Computed properties of CoAgCuPd (P3m1)

CoAgCuPd was built from CoAgCuIn (P3m1; itself made from NiIn by substitution) by replacing In by Pd.

Method
VASP relaxed the cell in PBEsol, with PBE PAW potentials (Co, Cu, Pd, Ag), a 500 eV cutoff, Gaussian smearing of 0.1 eV. That geometry also served for MS2 (VASP). A copy was also relaxed with the machine-learned potential MACE-MPA-0.

Computing times, on virtual CPUs of a shared server
Method | k-points | One run
PBEsol (VASP) | 7×7×4 | 1.9 min on 12 CPUs
MS2 (VASP) | 7×7×4 | 51 min on 8 CPUs
MACE-MPA-0 | n/a | under 1 s on 1 CPU
One run is the wall time to compute the 12-atom cell from scratch, at fixed geometry with those k-points, plus any analysis of its bands, orbitals and charges, which differs between methods.

The density of states is a broadened average over interpolated bands, and can be 20% or more from the value at the Fermi level itself. The spins were started parallel, and another order may lie lower.

Structure
The crystal is trigonal (P3m1). Its primitive cell in POSCAR format:
CoAgCuPd
1.0
4.8148 0 0
-2.4074 4.1697 0
0 0 8.8505
Co Cu Ag Pd
3 3 3 3
Direct
0.9988 0.4994 0.4894
0.5006 0.4994 0.4894
0.5006 0.0012 0.4894
0.9993 0.4997 0.0101
0.5003 0.4997 0.0101
0.5003 0.0007 0.0101
0 0 0.8974
0.3333 0.6667 0.7514
0 0 0.5982
0.6667 0.3333 0.2532
0.3333 0.6667 0.2523
0.6667 0.3333 0.749

Stability
At 0 K, MACE-MPA-0 finds no imaginary vibration in a supercell of 48 atoms. In PBEsol it is unstable against its elements.

Properties
Property | PBEsol | MACE-MPA-0 | MS2
Formation energy (eV/atom) | 0.283 | 0.253 | n/a
Spin moment per atom (μB) | 0.50 | n/a | 0.52
Volume per atom (Å³) | 14.81 | 15.92 | n/a
Bulk modulus (GPa) | n/a | 104 | n/a
Density of states within 0.4 eV of E_F (states/eV per atom) | 0.81 | n/a | 0.49

It has no band gap in PBEsol, and the states at the Fermi level are mainly Co d and Pd d.